Relaxed structures: ZnGa2O4

A uniaxial stress strained ZnGa2O4 along [111]. Positive strain is tensile. Indices refer to the conventional cell of the ordered crystal (Fd-3m). The atoms and the rest of the lattice relaxed, so that the only stress is the imposed one.

ZnGa2O4 (Fd-3m), +1% uniaxial strain along [111], relaxed in PBEsol (Quantum ESPRESSO):
{"group": "R-3m", "cell": {"a": 5.887, "c": 14.598}, "sites": [["Ga", "3b", 0, 0, 0.5], ["Ga", "9e", 0, 0.5, 0], ["O", "6c", 0, 0, 0.2616], ["O", "18h", 0.0301, 0.5151, 0.2537], ["Zn", "6c", 0, 0, 0.1259]]}

ZnGa2O4 (Fd-3m), +2% uniaxial strain along [111], relaxed in PBEsol (Quantum ESPRESSO):
{"group": "R-3m", "cell": {"a": 5.873, "c": 14.742}, "sites": [["Ga", "3a", 0, 0, 0], ["Ga", "9d", 0, 0.5, 0.5], ["O", "6c", 0, 0, 0.2381], ["O", "18h", 0.0301, 0.5151, 0.7537], ["Zn", "6c", 0, 0, 0.3733]]}

ZnGa2O4 (Fd-3m), +3% uniaxial strain along [111], relaxed in PBEsol (Quantum ESPRESSO):
{"group": "R-3m", "cell": {"a": 5.857, "c": 14.887}, "sites": [["Ga", "3a", 0, 0, 0], ["Ga", "9d", 0, 0.5, 0.5], ["O", "6c", 0, 0, 0.2378], ["O", "18h", 0.03, 0.515, 0.7536], ["Zn", "6c", 0, 0, 0.3725]]}

ZnGa2O4 (Fd-3m), +3% uniaxial strain along [111], other dimensions held, relaxed in PBEsol (Quantum ESPRESSO):
{"group": "R-3m", "cell": {"a": 5.901, "c": 14.887}, "sites": [["Ga", "3a", 0, 0, 0], ["Ga", "9d", 0, 0.5, 0.5], ["O", "6c", 0, 0, 0.2377], ["O", "18h", 0.0306, 0.5153, 0.7537], ["Zn", "6c", 0, 0, 0.3731]]}
